Relaxed structures: Tl2ClI

Sheets with different numbers of (001) layers were taken from layered Tl2ClI, stacked as in the bulk. Indices refer to the conventional cell of the ordered crystal (Amm2). Each sheet stands free in vacuum, and its atoms and in-plane lattice relaxed.

A sheet of Tl2ClI (Amm2), 1 layer, relaxed in rev-vdW-DF2 (VASP):
4
Lattice="4.7651 0 0 0 4.7651 0 0 0 16.3637" pbc="T T F"
Tl 2.383 2.383 6.556
Cl 0 0 6.853
Tl 0 0 9.842
I 2.383 2.383 9.801

A sheet of Tl2ClI (Amm2), 2 layers, relaxed in rev-vdW-DF2 (VASP):
8
Lattice="4.8876 0 0 0 4.6238 0 0 0 22.6112" pbc="T T F"
Tl 2.444 2.312 6.51
Cl 0 0 6.942
I 2.444 2.312 9.715
Tl 0 0 9.969
Tl 2.444 0 12.811
Cl 0 2.312 13.024
Tl 0 2.312 16.031
I 2.444 0 16.091

A sheet of Tl2ClI (Amm2), 3 layers, relaxed in rev-vdW-DF2 (VASP):
12
Lattice="4.9273 0 0 0 4.5827 0 0 0 28.8586" pbc="T T F"
Tl 2.464 2.291 6.499
Cl 0 0 6.943
I 2.464 2.291 9.699
Tl 0 0 9.975
Tl 2.464 0 12.767
Cl 0 2.291 13.111
I 2.464 0 15.995
Tl 0 2.291 16.177
Tl 2.464 2.291 19.071
Cl 0 0 19.258
Tl 0 0 22.269
I 2.464 2.291 22.36
